Relaxed structures: YTaN2O

Hydrostatic pressure was applied to YTaN2O. The atoms and the lattice relaxed at each pressure.

YTaN2O (P4mm), unstable to distortion according to a learned potential, relaxed in LAK (VASP):
{"group": "P4mm", "cell": {"a": 3.908, "c": 4.755}, "sites": [["N", "2c", 0, 0.5, 0.3367], ["O", "1b", 0.5, 0.5, 0.8552], ["Ta", "1b", 0.5, 0.5, 0.461], ["Y", "1a", 0, 0, 0.0816]]}

YTaN2O (P4mm), at 2.5 GPa, relaxed in HSE06 (our DFT code):
{"group": "P4mm", "cell": {"a": 3.952, "c": 4.225}, "sites": [["N", "2c", 0, 0.5, 0.3424], ["O", "1b", 0.5, 0.5, 0.8842], ["Ta", "1b", 0.5, 0.5, 0.4433], ["Y", "1a", 0, 0, 0.0588]]}

YTaN2O (P4mm), at 2.5 GPa, relaxed in PBEsol (Quantum ESPRESSO):
{"group": "P4mm", "cell": {"a": 3.949, "c": 4.178}, "sites": [["N", "2c", 0, 0.5, 0.3417], ["O", "1b", 0.5, 0.5, 0.8914], ["Ta", "1b", 0.5, 0.5, 0.442], ["Y", "1a", 0, 0, 0.0543]]}

YTaN2O (P4mm), at 2.5 GPa, relaxed in r2SCAN (our DFT code):
{"group": "P4mm", "cell": {"a": 3.958, "c": 4.219}, "sites": [["N", "2c", 0, 0.5, 0.3432], ["O", "1b", 0.5, 0.5, 0.8865], ["Ta", "1b", 0.5, 0.5, 0.4435], ["Y", "1a", 0, 0, 0.0546]]}

YTaN2O (P4mm), at 5 GPa, relaxed in HSE06 (our DFT code):
{"group": "P4mm", "cell": {"a": 3.946, "c": 4.159}, "sites": [["N", "2c", 0, 0.5, 0.3438], ["O", "1b", 0.5, 0.5, 0.8894], ["Ta", "1b", 0.5, 0.5, 0.4415], ["Y", "1a", 0, 0, 0.0527]]}

YTaN2O (P4mm), at 5 GPa, relaxed in PBEsol (Quantum ESPRESSO):
{"group": "P4mm", "cell": {"a": 3.938, "c": 4.135}, "sites": [["N", "2c", 0, 0.5, 0.3425], ["O", "1b", 0.5, 0.5, 0.8951], ["Ta", "1b", 0.5, 0.5, 0.4415], ["Y", "1a", 0, 0, 0.0494]]}

YTaN2O (P4mm), at 5 GPa, relaxed in r2SCAN (our DFT code):
{"group": "P4mm", "cell": {"a": 3.951, "c": 4.159}, "sites": [["N", "2c", 0, 0.5, 0.3445], ["O", "1b", 0.5, 0.5, 0.8911], ["Ta", "1b", 0.5, 0.5, 0.442], ["Y", "1a", 0, 0, 0.049]]}

YTaN2O (P4mm), at 10 GPa, relaxed in HSE06 (our DFT code):
{"group": "P4mm", "cell": {"a": 3.926, "c": 4.083}, "sites": [["N", "2c", 0, 0.5, 0.3454], ["O", "1b", 0.5, 0.5, 0.8958], ["Ta", "1b", 0.5, 0.5, 0.4405], ["Y", "1a", 0, 0, 0.044]]}

YTaN2O (P4mm), at 10 GPa, relaxed in PBEsol (Quantum ESPRESSO):
{"group": "P4mm", "cell": {"a": 3.913, "c": 4.076}, "sites": [["N", "2c", 0, 0.5, 0.3435], ["O", "1b", 0.5, 0.5, 0.9005], ["Ta", "1b", 0.5, 0.5, 0.442], ["Y", "1a", 0, 0, 0.0416]]}

YTaN2O (P4mm), at 10 GPa, relaxed in r2SCAN (our DFT code):
{"group": "P4mm", "cell": {"a": 3.93, "c": 4.089}, "sites": [["N", "2c", 0, 0.5, 0.346], ["O", "1b", 0.5, 0.5, 0.8971], ["Ta", "1b", 0.5, 0.5, 0.4413], ["Y", "1a", 0, 0, 0.0406]]}

YTaN2O (P4mm), at 10 GPa, relaxed in LAK (VASP):
{"group": "P4mm", "cell": {"a": 3.953, "c": 4.149}, "sites": [["N", "2c", 0, 0.5, 0.3456], ["O", "1b", 0.5, 0.5, 0.8932], ["Ta", "1b", 0.5, 0.5, 0.4423], ["Y", "1a", 0, 0, 0.0445]]}
